Relaxed structures: In3GaO6

One point defect at a time was put into In3GaO6: In-on-Ga antisite; In vacancy (site 1 of 3). The perfect cell has 40 atoms. Its lattice was held, and the atoms relaxed.

A neutral In-on-Ga antisite in In3GaO6 (R3), 40-atom cell, relaxed in PBEsol (VASP):
{"group": "R3", "cell": {"a": 10.785, "c": 14.23}, "sites": [["Ga", "9b", 0.0008, 0.5007, 0.8532], ["In", "3a", 0, 0, 0.1422], ["In", "3a", 0, 0, 0.3576], ["In", "3a", 0, 0, 0.636], ["In", "3a", 0, 0, 0.8558], ["In", "9b", 0.0008, 0.4999, 0.3584], ["In", "9b", 0.0051, 0.5018, 0.142], ["In", "9b", 0.1684, 0.8309, 0.973], ["O", "9b", 0.0034, 0.1843, 0.582], ["O", "9b", 0.0042, 0.3598, 0.7555], ["O", "9b", 0.0056, 0.6848, 0.5808], ["O", "9b", 0.0167, 0.1612, 0.2497], ["O", "9b", 0.0221, 0.8304, 0.0866], ["O", "9b", 0.1492, 0.1468, 0.7489], ["O", "9b", 0.1681, 0.4806, 0.5849], ["O", "9b", 0.1726, 0.694, 0.0879]]}

A neutral In vacancy (site 1 of 3) in In3GaO6 (R3), 40-atom cell, spin-polarized, relaxed in PBEsol (VASP):
{"group": "R3", "cell": {"a": 10.785, "c": 14.23}, "sites": [["Ga", "3a", 0, 0, 0.8538], ["Ga", "9b", 0.1687, 0.8309, 0.1875], ["In", "3a", 0, 0, 0.1615], ["In", "3a", 0, 0, 0.6387], ["In", "9b", 0.1669, 0.3357, 0.4742], ["In", "9b", 0.1671, 0.8306, 0.6903], ["In", "9b", 0.168, 0.3419, 0.9708], ["O", "9b", 0.0019, 0.3556, 0.7504], ["O", "9b", 0.006, 0.8605, 0.7537], ["O", "9b", 0.0068, 0.6852, 0.5845], ["O", "9b", 0.0083, 0.1854, 0.5799], ["O", "9b", 0.0206, 0.1736, 0.2448], ["O", "9b", 0.022, 0.833, 0.0887], ["O", "9b", 0.1551, 0.6974, 0.0897], ["O", "9b", 0.1718, 0.0173, 0.9148]]}
